Hexagonal HfRuC from first principles

HfRuC was built from ZrRuC (P-62m; itself made from ZrRuSi by substitution) by replacing Zr by Hf.

Method
Structure relaxed by PBE in the program GPAW. Relaxed separately: the machine-learned potential PET-MAD-S 1.6.

Computing times, on virtual CPUs of a shared server
Method | k-points | One run
PBE (GPAW) | 6×6×10 | 2.7 min on 2 CPUs
r2SCAN+rVV10 (VASP) | 6×6×10 | not given
PET-MAD-S 1.6 | n/a | under 1 s on 1 CPU
One run is the wall time to compute the 9-atom cell from scratch, at fixed geometry with those k-points, plus any analysis of its bands, orbitals and charges, which differs between methods.

The density of states is a broadened average over interpolated bands, and can be 20% or more from the value at the Fermi level itself. The formation energy's elemental references include diamond-cubic C.

Properties
Property | PBE | PET-MAD-S 1.6
Formation energy (eV/atom) | −0.310 | −0.412
Volume per atom (Å³) | 12.54 | 12.40
Bulk modulus (GPa) | n/a | 245
Density of states at E_F (states/eV per atom) | 0.48 | n/a

It has no band gap in PBE, and the states at the Fermi level are mainly Ru d and Hf d.

Stability
At 0 K, PET-MAD-S 1.6 finds a vibration that is very soft or unstable.

Structure
The crystal is hexagonal (P-62m). Its primitive cell in JSON:
{"lattice_angstrom": [[0.0, -5.46, 3.1523], [0.0, 5.46, 3.1523], [-3.2793, 0.0, 0.0]], "species": ["C", "C", "C", "Hf", "Hf", "Hf", "Ru", "Ru", "Ru"], "fractional": [[0.0, 0.0, 0.5], [0.6667, 0.3333, 0.0], [0.3333, 0.6667, 0.0], [0.4144, 0.4144, 0.5], [0.5856, 0.0, 0.5], [0.0, 0.5856, 0.5], [0.0, 0.239, 0.0], [0.239, 0.0, 0.0], [0.761, 0.761, 0.0]]}